Relaxed structures: BiSbSe3

Sheets with different numbers of (001) layers were taken from layered BiSbSe3, stacked as in the bulk. Indices refer to the conventional cell of the ordered crystal (C2/m). Each sheet stands free in vacuum, and its atoms and in-plane lattice relaxed.

A sheet of BiSbSe3 (C2/m), 1 layer, unstable to distortion according to a learned potential, relaxed in PBE+D3(BJ) (GPAW):
10
Lattice="7.4821 -0.0073 0 -1.0492 3.8283 0 0 0 19.8378" pbc="T T F"
Se 2.533 0.694 6.496
Se 6.301 1.727 6.456
Sb 0.41 0.112 7.925
Bi 3.349 2.976 8.065
Se 1.35 2.428 9.855
Se 5.083 1.393 9.983
Bi 3.084 0.845 11.773
Sb 6.022 3.709 11.913
Se 3.9 3.127 13.342
Se 0.132 2.094 13.381

A sheet of BiSbSe3 (C2/m), 2 layers, relaxed in PBE+D3(BJ) (GPAW):
20
Lattice="7.5232 -0.0026 0 -1.0526 3.8405 0 0 0 28.9941" pbc="T T F"
Se 6.341 1.738 6.449
Se 2.529 0.693 6.505
Sb 0.389 0.107 7.916
Bi 3.339 2.98 8.066
Se 1.35 2.435 9.863
Se 5.057 1.386 9.991
Bi 3.034 0.831 11.796
Sb 5.981 3.704 11.815
Se 0.16 2.108 13.219
Se 3.892 3.131 13.341
Se 2.002 0.549 15.653
Se 5.734 1.572 15.775
Bi 2.86 2.848 17.198
Sb 6.384 3.814 17.179
Se 0.837 2.294 19.003
Se 4.543 1.245 19.131
Bi 2.555 0.7 20.928
Sb 5.505 3.573 21.078
Se -0.447 1.942 22.545
Se 3.365 2.987 22.489
